Relaxed structures: Cs8Tl4Rh4BrCl23

A second Br atom was put on Cl sites at different distances from the first, in Br-doped Cs2TlRhCl6. All runs used one cell of 40 atoms, in which the atoms and the lattice relaxed.

Cs8Tl4Rh4BrCl23 (P4mm), relaxed in HSE06:
{"group": "P4mm", "cell": {"a": 10.795, "c": 10.859}, "sites": [["Br", "1b", 0.5, 0.5, 0.722], ["Cl", "1a", 0, 0, 0.2843], ["Cl", "1a", 0, 0, 0.7179], ["Cl", "1b", 0.5, 0.5, 0.2785], ["Cl", "2c", 0, 0.5, 0.2171], ["Cl", "2c", 0, 0.5, 0.7836], ["Cl", "4e", 0, 0.2177, 0.501], ["Cl", "4e", 0, 0.2822, 0.0003], ["Cl", "4f", 0.2176, 0.5, 0.0003], ["Cl", "4f", 0.2822, 0.5, 0.4947], ["Cs", "4d", 0.2477, 0.2477, 0.7514], ["Cs", "4d", 0.2499, 0.2499, 0.2498], ["Rh", "1a", 0, 0, 0.501], ["Rh", "1b", 0.5, 0.5, 0.4947], ["Rh", "2c", 0, 0.5, 0.0004], ["Tl", "1a", 0, 0, 0.002], ["Tl", "1b", 0.5, 0.5, 0.0068], ["Tl", "2c", 0, 0.5, 0.5003]]}

Cs8Tl4Rh4BrCl23 (P4mm), relaxed in PBEsol:
{"group": "P4mm", "cell": {"a": 10.544, "c": 10.607}, "sites": [["Br", "1b", 0.5, 0.5, 0.7262], ["Cl", "1a", 0, 0, 0.2803], ["Cl", "1a", 0, 0, 0.7212], ["Cl", "1b", 0.5, 0.5, 0.2757], ["Cl", "2c", 0, 0.5, 0.2207], ["Cl", "2c", 0, 0.5, 0.7797], ["Cl", "4e", 0, 0.2214, 0.5006], ["Cl", "4e", 0, 0.2786, 0.0003], ["Cl", "4f", 0.2214, 0.5, 0.9999], ["Cl", "4f", 0.2785, 0.5, 0.4956], ["Cs", "4d", 0.2476, 0.2476, 0.7511], ["Cs", "4d", 0.2498, 0.2498, 0.2497], ["Rh", "1a", 0, 0, 0.5007], ["Rh", "1b", 0.5, 0.5, 0.4955], ["Rh", "2c", 0, 0.5, 0.0003], ["Tl", "1a", 0, 0, 0.0015], ["Tl", "1b", 0.5, 0.5, 0.0075], ["Tl", "2c", 0, 0.5, 0.5003]]}

Cs8Tl4Rh4BrCl23 (P4mm), relaxed in r2SCAN:
{"group": "P4mm", "cell": {"a": 10.703, "c": 10.764}, "sites": [["Br", "1b", 0.5, 0.5, 0.7256], ["Cl", "1a", 0, 0, 0.281], ["Cl", "1a", 0, 0, 0.7203], ["Cl", "1b", 0.5, 0.5, 0.2769], ["Cl", "2c", 0, 0.5, 0.2199], ["Cl", "2c", 0, 0.5, 0.7806], ["Cl", "4e", 0, 0.2205, 0.5004], ["Cl", "4e", 0, 0.2794, 0.0003], ["Cl", "4f", 0.2205, 0.5, 0.0001], ["Cl", "4f", 0.2793, 0.5, 0.4957], ["Cs", "4d", 0.2476, 0.2476, 0.7509], ["Cs", "4d", 0.2498, 0.2498, 0.2496], ["Rh", "1a", 0, 0, 0.5005], ["Rh", "1b", 0.5, 0.5, 0.4958], ["Rh", "2c", 0, 0.5, 0.0004], ["Tl", "1a", 0, 0, 0.0014], ["Tl", "1b", 0.5, 0.5, 0.0079], ["Tl", "2c", 0, 0.5, 0.5003]]}

Cs4Tl2Rh2BrCl11 (Pm), close pair, relaxed in HSE06:
{"group": "Pm", "cell": {"a": 10.863, "b": 10.799, "c": 10.863, "beta": 90.05}, "sites": [["Br", "1b", 0.2779, 0.5, 0.5053], ["Br", "1b", 0.504, 0.5, 0.2776], ["Cl", "1a", 0.2165, 0, 0.4994], ["Cl", "1a", 0.2821, 0, 0.9999], ["Cl", "1a", 0.4987, 0, 0.783], ["Cl", "1a", 0.4993, 0, 0.2165], ["Cl", "1a", 0.7157, 0, 0.9996], ["Cl", "1a", 0.783, 0, 0.4991], ["Cl", "1a", 0.9997, 0, 0.2823], ["Cl", "1a", 0.9997, 0, 0.716], ["Cl", "1b", 0.2162, 0.5, 0.9994], ["Cl", "1b", 0.5062, 0.5, 0.7212], ["Cl", "1b", 0.7215, 0.5, 0.5043], ["Cl", "1b", 0.7829, 0.5, 0.9998], ["Cl", "1b", 0.9992, 0.5, 0.7829], ["Cl", "1b", 0, 0.5, 0.2162], ["Cl", "2c", 0.499, 0.2176, 0.9998], ["Cl", "2c", 0.5054, 0.2821, 0.5051], ["Cl", "2c", 0.9995, 0.2822, 0.9996], ["Cl", "2c", 0.9998, 0.2176, 0.4992], ["Cs", "2c", 0.2467, 0.2467, 0.2468], ["Cs", "2c", 0.2484, 0.247, 0.7528], ["Cs", "2c", 0.7505, 0.2498, 0.7503], ["Cs", "2c", 0.7525, 0.2473, 0.2484], ["Rh", "1a", 0.499, 0, 0.9997], ["Rh", "1a", 0.9997, 0, 0.4992], ["Rh", "1b", 0.5053, 0.5, 0.505], ["Rh", "1b", 0.9994, 0.5, 0.9995], ["Tl", "1a", 0.4997, 0, 0.4997], ["Tl", "1a", 0.9982, 0, 0.9985], ["Tl", "1b", 0.4994, 0.5, 0.9928], ["Tl", "1b", 0.9931, 0.5, 0.4994]]}

Cs4Tl2Rh2BrCl11 (Pm), close pair, relaxed in PBEsol:
{"group": "Pm", "cell": {"a": 10.609, "b": 10.546, "c": 10.609, "beta": 90.04}, "sites": [["Br", "1b", 0.2734, 0.5, 0.5033], ["Br", "1b", 0.5045, 0.5, 0.2738], ["Cl", "1a", 0.2203, 0, 0.4994], ["Cl", "1a", 0.2789, 0, 0.9999], ["Cl", "1a", 0.4993, 0, 0.7794], ["Cl", "1a", 0.4997, 0, 0.2203], ["Cl", "1a", 0.7198, 0, 0.9997], ["Cl", "1a", 0.7794, 0, 0.499], ["Cl", "1a", 0.9997, 0, 0.7195], ["Cl", "1a", 0.9999, 0, 0.2786], ["Cl", "1b", 0.22, 0.5, 0], ["Cl", "1b", 0.5035, 0.5, 0.7245], ["Cl", "1b", 0.7241, 0.5, 0.5056], ["Cl", "1b", 0.7792, 0.5, 0.9997], ["Cl", "1b", 0.9998, 0.5, 0.22], ["Cl", "1b", 0, 0.5, 0.7791], ["Cl", "2c", 0.0002, 0.2213, 0.4992], ["Cl", "2c", 0.4995, 0.2213, 0.0002], ["Cl", "2c", 0.5043, 0.2784, 0.5047], ["Cl", "2c", 0.9996, 0.2786, 0.9995], ["Cs", "2c", 0.247, 0.2464, 0.2469], ["Cs", "2c", 0.2488, 0.2472, 0.7527], ["Cs", "2c", 0.7505, 0.2497, 0.7507], ["Cs", "2c", 0.753, 0.247, 0.2487], ["Rh", "1a", 0.4994, 0, 0.9998], ["Rh", "1a", 0.9998, 0, 0.4991], ["Rh", "1b", 0.5043, 0.5, 0.5047], ["Rh", "1b", 0.9995, 0.5, 0.9995], ["Tl", "1a", 0.4996, 0, 0.4996], ["Tl", "1a", 0.9988, 0, 0.9984], ["Tl", "1b", 0.4993, 0.5, 0.9926], ["Tl", "1b", 0.9921, 0.5, 0.4992]]}

Cs4Tl2Rh2BrCl11 (Pm), close pair, relaxed in r2SCAN:
{"group": "Pm", "cell": {"a": 10.77, "b": 10.707, "c": 10.77, "beta": 90.03}, "sites": [["Br", "1b", 0.2742, 0.5, 0.5034], ["Br", "1b", 0.5042, 0.5, 0.2741], ["Cl", "1a", 0.2193, 0, 0.4999], ["Cl", "1a", 0.2798, 0, 0.9998], ["Cl", "1a", 0.4995, 0, 0.7803], ["Cl", "1a", 0.4997, 0, 0.2193], ["Cl", "1a", 0.7191, 0, 0.9997], ["Cl", "1a", 0.7803, 0, 0.4995], ["Cl", "1a", 0.9996, 0, 0.7192], ["Cl", "1a", 0.9999, 0, 0.2799], ["Cl", "1b", 0.2191, 0.5, 0.9999], ["Cl", "1b", 0.5039, 0.5, 0.723], ["Cl", "1b", 0.7231, 0.5, 0.5047], ["Cl", "1b", 0.78, 0.5, 0.9995], ["Cl", "1b", 0.9995, 0.5, 0.2191], ["Cl", "1b", 0.9999, 0.5, 0.78], ["Cl", "2c", 0.4996, 0.2204, 0], ["Cl", "2c", 0.5043, 0.2793, 0.5043], ["Cl", "2c", 0.9995, 0.2794, 0.9995], ["Cl", "2c", 0, 0.2204, 0.4997], ["Cs", "2c", 0.2471, 0.2462, 0.2471], ["Cs", "2c", 0.2489, 0.2472, 0.7529], ["Cs", "2c", 0.7506, 0.2495, 0.7507], ["Cs", "2c", 0.753, 0.2471, 0.2489], ["Rh", "1a", 0.4996, 0, 0.9997], ["Rh", "1a", 0.9997, 0, 0.4996], ["Rh", "1b", 0.5041, 0.5, 0.5041], ["Rh", "1b", 0.9995, 0.5, 0.9994], ["Tl", "1a", 0.4997, 0, 0.4997], ["Tl", "1a", 0.9989, 0, 0.9989], ["Tl", "1b", 0.4993, 0.5, 0.9919], ["Tl", "1b", 0.9919, 0.5, 0.4993]]}

Cs4Tl2Rh2BrCl11 (Pm), middle pair, relaxed in HSE06:
{"group": "Pm", "cell": {"a": 10.863, "b": 10.799, "c": 10.863, "beta": 90.03}, "sites": [["Br", "1b", 0.0009, 0.5, 0.2219], ["Br", "1b", 0.2776, 0.5, 0.4993], ["Cl", "1a", 0.2163, 0, 0.5005], ["Cl", "1a", 0.2825, 0, 0.001], ["Cl", "1a", 0.4993, 0, 0.7844], ["Cl", "1a", 0.4995, 0, 0.2178], ["Cl", "1a", 0.716, 0, 0.001], ["Cl", "1a", 0.7827, 0, 0.5006], ["Cl", "1a", 0.9994, 0, 0.2837], ["Cl", "1a", 0.9995, 0, 0.7173], ["Cl", "1b", 0.2168, 0.5, 0.9942], ["Cl", "1b", 0.5044, 0.5, 0.7168], ["Cl", "1b", 0.5052, 0.5, 0.2831], ["Cl", "1b", 0.7209, 0.5, 0.5003], ["Cl", "1b", 0.7832, 0.5, 0.9953], ["Cl", "1b", 0.9995, 0.5, 0.7787], ["Cl", "2c", 0.4994, 0.2176, 0.001], ["Cl", "2c", 0.5048, 0.2821, 0.5], ["Cl", "2c", 0.9995, 0.2175, 0.5005], ["Cl", "2c", 0, 0.2821, 0.9947], ["Cs", "2c", 0.2485, 0.2477, 0.752], ["Cs", "2c", 0.2512, 0.2455, 0.2491], ["Cs", "2c", 0.748, 0.2476, 0.2515], ["Cs", "2c", 0.7499, 0.2496, 0.7501], ["Rh", "1a", 0.4993, 0, 0.001], ["Rh", "1a", 0.9994, 0, 0.5006], ["Rh", "1b", 0.5048, 0.5, 0.5], ["Rh", "1b", 0.9999, 0.5, 0.9948], ["Tl", "1a", 0.4995, 0, 0.5021], ["Tl", "1a", 0.9983, 0, 0.0006], ["Tl", "1b", 0.5001, 0.5, 0.9999], ["Tl", "1b", 0.9924, 0.5, 0.5072]]}

Cs4Tl2Rh2BrCl11 (Pm), middle pair, relaxed in PBEsol:
{"group": "Pm", "cell": {"a": 10.609, "b": 10.546, "c": 10.609, "beta": 90.03}, "sites": [["Br", "1b", 0.0013, 0.5, 0.2269], ["Br", "1b", 0.2735, 0.5, 0.4986], ["Cl", "1a", 0.2201, 0, 0.5005], ["Cl", "1a", 0.2788, 0, 0.0002], ["Cl", "1a", 0.4993, 0, 0.7801], ["Cl", "1a", 0.4995, 0, 0.2209], ["Cl", "1a", 0.7196, 0, 0.0004], ["Cl", "1a", 0.7791, 0, 0.5004], ["Cl", "1a", 0.9995, 0, 0.2799], ["Cl", "1a", 0.9996, 0, 0.7209], ["Cl", "1b", 0.0002, 0.5, 0.7764], ["Cl", "1b", 0.2207, 0.5, 0.9958], ["Cl", "1b", 0.5037, 0.5, 0.7204], ["Cl", "1b", 0.5046, 0.5, 0.2793], ["Cl", "1b", 0.724, 0.5, 0.4999], ["Cl", "1b", 0.7796, 0.5, 0.9965], ["Cl", "2c", 0.0001, 0.2785, 0.9962], ["Cl", "2c", 0.4994, 0.2213, 0.0003], ["Cl", "2c", 0.5042, 0.2785, 0.5], ["Cl", "2c", 0.9999, 0.2213, 0.5001], ["Cs", "2c", 0.249, 0.2476, 0.7518], ["Cs", "2c", 0.2514, 0.2454, 0.2485], ["Cs", "2c", 0.7482, 0.2476, 0.251], ["Cs", "2c", 0.7499, 0.2494, 0.75], ["Rh", "1a", 0.4993, 0, 0.0004], ["Rh", "1a", 0.9995, 0, 0.5005], ["Rh", "1b", 0.0001, 0.5, 0.9961], ["Rh", "1b", 0.5042, 0.5, 0.4999], ["Tl", "1a", 0.4994, 0, 0.5011], ["Tl", "1a", 0.9986, 0, 0.0005], ["Tl", "1b", 0.5, 0.5, 0], ["Tl", "1b", 0.9918, 0.5, 0.5086]]}

Cs4Tl2Rh2BrCl11 (Pm), middle pair, relaxed in r2SCAN:
{"group": "Pm", "cell": {"a": 10.769, "b": 10.707, "c": 10.769, "beta": 90.02}, "sites": [["Br", "1b", 0.0009, 0.5, 0.2257], ["Br", "1b", 0.274, 0.5, 0.4992], ["Cl", "1a", 0.2192, 0, 0.5005], ["Cl", "1a", 0.2802, 0, 0.0003], ["Cl", "1a", 0.4998, 0, 0.7811], ["Cl", "1a", 0.4999, 0, 0.2202], ["Cl", "1a", 0.7193, 0, 0.0005], ["Cl", "1a", 0.7799, 0, 0.5005], ["Cl", "1a", 0.9995, 0, 0.2808], ["Cl", "1a", 0.9995, 0, 0.7201], ["Cl", "1b", 0.2198, 0.5, 0.9955], ["Cl", "1b", 0.5036, 0.5, 0.7197], ["Cl", "1b", 0.5041, 0.5, 0.2802], ["Cl", "1b", 0.7226, 0.5, 0.5], ["Cl", "1b", 0.7803, 0.5, 0.9962], ["Cl", "1b", 0, 0.5, 0.7771], ["Cl", "2c", 0.4999, 0.2204, 0.0005], ["Cl", "2c", 0.5038, 0.2793, 0.5], ["Cl", "2c", 0.9997, 0.2204, 0.5003], ["Cl", "2c", 0, 0.2793, 0.9958], ["Cs", "2c", 0.2493, 0.2475, 0.7518], ["Cs", "2c", 0.2516, 0.2453, 0.2484], ["Cs", "2c", 0.7481, 0.2475, 0.2507], ["Cs", "2c", 0.75, 0.2494, 0.7499], ["Rh", "1a", 0.4998, 0, 0.0005], ["Rh", "1a", 0.9995, 0, 0.5006], ["Rh", "1b", 0.5037, 0.5, 0.5], ["Rh", "1b", 0, 0.5, 0.9959], ["Tl", "1a", 0.4995, 0, 0.5013], ["Tl", "1a", 0.9991, 0, 0.0005], ["Tl", "1b", 0.5, 0.5, 0], ["Tl", "1b", 0.9913, 0.5, 0.5084]]}

Cs4Tl2Rh2BrCl11 (P4mm), far pair, relaxed in HSE06:
{"group": "P4mm", "cell": {"a": 10.797, "c": 10.944}, "sites": [["Br", "1b", 0.5, 0.5, 0.275], ["Br", "1b", 0.5, 0.5, 0.7252], ["Cl", "1a", 0, 0, 0.2844], ["Cl", "1a", 0, 0, 0.7154], ["Cl", "2c", 0, 0.5, 0.2155], ["Cl", "2c", 0, 0.5, 0.7845], ["Cl", "4e", 0, 0.2177, 0.4999], ["Cl", "4e", 0, 0.2821, 0], ["Cl", "4f", 0.2176, 0.5, 0], ["Cl", "4f", 0.2821, 0.5, 0.5001], ["Cs", "4d", 0.2477, 0.2477, 0.2485], ["Cs", "4d", 0.2477, 0.2477, 0.7514], ["Rh", "1a", 0, 0, 0.4999], ["Rh", "1b", 0.5, 0.5, 0.5001], ["Rh", "2c", 0, 0.5, 0], ["Tl", "1a", 0, 0, 0], ["Tl", "1b", 0.5, 0.5, 0.0001], ["Tl", "2c", 0, 0.5, 0.5]]}

Cs4Tl2Rh2BrCl11 (P4mm), far pair, relaxed in PBEsol:
{"group": "P4mm", "cell": {"a": 10.545, "c": 10.686}, "sites": [["Br", "1b", 0.5, 0.5, 0.2712], ["Br", "1b", 0.5, 0.5, 0.728], ["Cl", "1a", 0, 0, 0.2811], ["Cl", "1a", 0, 0, 0.7196], ["Cl", "2c", 0, 0.5, 0.2193], ["Cl", "2c", 0, 0.5, 0.7807], ["Cl", "4e", 0, 0.2213, 0.5003], ["Cl", "4e", 0, 0.2786, 0], ["Cl", "4f", 0.2213, 0.5, 0], ["Cl", "4f", 0.2784, 0.5, 0.4996], ["Cs", "4d", 0.2475, 0.2475, 0.7513], ["Cs", "4d", 0.2476, 0.2476, 0.2488], ["Rh", "1a", 0, 0, 0.5004], ["Rh", "1b", 0.5, 0.5, 0.4996], ["Rh", "2c", 0, 0.5, 0], ["Tl", "1a", 0, 0, 0.0004], ["Tl", "1b", 0.5, 0.5, 0.9996], ["Tl", "2c", 0, 0.5, 0.5]]}

Cs4Tl2Rh2BrCl11 (P4mm), far pair, relaxed in r2SCAN:
{"group": "P4mm", "cell": {"a": 10.706, "c": 10.844}, "sites": [["Br", "1b", 0.5, 0.5, 0.2728], ["Br", "1b", 0.5, 0.5, 0.7279], ["Cl", "1a", 0, 0, 0.2812], ["Cl", "1a", 0, 0, 0.7182], ["Cl", "2c", 0, 0.5, 0.2185], ["Cl", "2c", 0, 0.5, 0.7815], ["Cl", "4e", 0, 0.2204, 0.4997], ["Cl", "4e", 0, 0.2794, 0], ["Cl", "4f", 0.2204, 0.5, 0], ["Cl", "4f", 0.2792, 0.5, 0.5003], ["Cs", "4d", 0.2474, 0.2474, 0.2489], ["Cs", "4d", 0.2475, 0.2475, 0.7511], ["Rh", "1a", 0, 0, 0.4997], ["Rh", "1b", 0.5, 0.5, 0.5003], ["Rh", "2c", 0, 0.5, 0], ["Tl", "1a", 0, 0, 0.9996], ["Tl", "1b", 0.5, 0.5, 0.0003], ["Tl", "2c", 0, 0.5, 0.5]]}
